Relaxed structures: TiSiO4

Films of TiSiO4 with (100) faces were cut to different thicknesses. Each has the bulk's composition, and bare surfaces. Indices refer to the conventional cell of the ordered crystal (Pmn21). The in-plane lattice was held at the bulk's, and all atoms relaxed.

TiSiO4 (Pmn21), relaxed in PBEsol (Quantum ESPRESSO):
{"group": "Pmn2_1", "cell": {"a": 2.805, "b": 8.892, "c": 4.375}, "sites": [["O", "2a", 0, 0.0356, 0.7004], ["O", "2a", 0, 0.2401, 0.2805], ["O", "2a", 0, 0.5219, 0.694], ["O", "2a", 0, 0.7039, 0.3169], ["Si", "2a", 0, 0.3864, 0.0015], ["Ti", "2a", 0, 0.8613, 0.0067]]}

The (100) surface of TiSiO4 (Pmn21), 4.2 Å film, relaxed in PBEsol (Quantum ESPRESSO):
18
Lattice="8.8918 0 0 0 4.3747 0 0 0 15.8074" pbc="T T F"
O 2.645 0.641 5.567
O 0.034 3.112 6.425
Ti 7.585 0.16 6.546
O 6.372 1.427 6.648
O 4.67 3.156 6.577
Si 3.482 4.277 6.625
O 8.672 0.878 7.904
O 4.109 0.961 7.904
Si 5.332 2.26 7.904
Ti 0.836 2.563 7.904
O 2.478 3.57 7.904
O 6.795 3.594 7.904
O 6.372 1.427 9.159
O 4.67 3.156 9.231
Si 3.482 4.277 9.182
Ti 7.585 0.16 9.261
O 0.034 3.112 9.383
O 2.645 0.641 10.24

The (100) surface of TiSiO4 (Pmn21), 7.0 Å film, relaxed in PBEsol (Quantum ESPRESSO):
30
Lattice="8.8918 0 0 0 4.3747 0 0 0 18.6148" pbc="T T F"
O 2.356 1.043 6.245
O 0.178 3.03 6.406
O 4.628 3.256 6.526
O 6.325 1.37 6.626
Ti 7.507 4.37 6.591
Si 3.477 0.002 6.833
Ti 1.238 2.114 7.526
O 8.631 0.814 7.749
Si 5.46 2.243 7.925
O 6.79 3.485 7.946
O 4.185 0.968 8.009
O 2.553 3.527 7.958
Si 3.287 0.062 9.307
O 1.985 1.199 9.307
O 6.284 1.49 9.307
O 0.29 2.976 9.307
O 4.632 3.146 9.307
Ti 8.011 4.304 9.307
O 4.185 0.968 10.606
Si 5.46 2.243 10.69
O 2.553 3.527 10.657
O 6.79 3.485 10.669
O 8.631 0.814 10.866
Ti 1.238 2.114 11.089
Si 3.477 0.002 11.782
O 6.325 1.37 11.989
Ti 7.507 4.37 12.024
O 4.628 3.256 12.089
O 0.178 3.03 12.209
O 2.356 1.043 12.37

The (100) surface of TiSiO4 (Pmn21), 8.4 Å film, relaxed in PBEsol (Quantum ESPRESSO):
36
Lattice="8.8918 0 0 0 4.3747 0 0 0 20.0186" pbc="T T F"
O 2.323 1.034 6.307
O 0.185 3.069 6.292
O 4.522 3.205 6.543
O 6.294 1.343 6.551
Ti 7.572 0.038 6.654
Si 3.419 4.358 6.929
Ti 1.163 2.168 7.448
O 8.638 0.854 7.817
Si 5.43 2.239 7.776
O 6.749 3.442 7.878
O 4.214 0.927 8.053
O 2.523 3.525 8.062
O 6.308 1.409 9.237
O 0.24 3.023 9.171
O 2.093 1.222 9.323
O 4.653 3.085 9.29
Si 3.387 0.015 9.477
Ti 7.722 0.04 9.524
Ti 1.17 2.227 10.494
Si 5.505 2.203 10.541
O 4.239 0.898 10.728
O 6.799 3.41 10.695
O 8.652 0.836 10.848
O 2.583 3.597 10.781
O 6.369 1.338 11.956
O 4.677 3.115 11.966
O 2.143 1.255 12.141
Si 3.462 0.052 12.243
O 0.254 3.041 12.201
Ti 7.729 4.356 12.57
Si 5.473 2.171 13.09
Ti 1.32 2.225 13.365
O 4.369 1.018 13.475
O 2.598 3.531 13.468
O 8.706 0.882 13.726
O 6.569 3.221 13.712
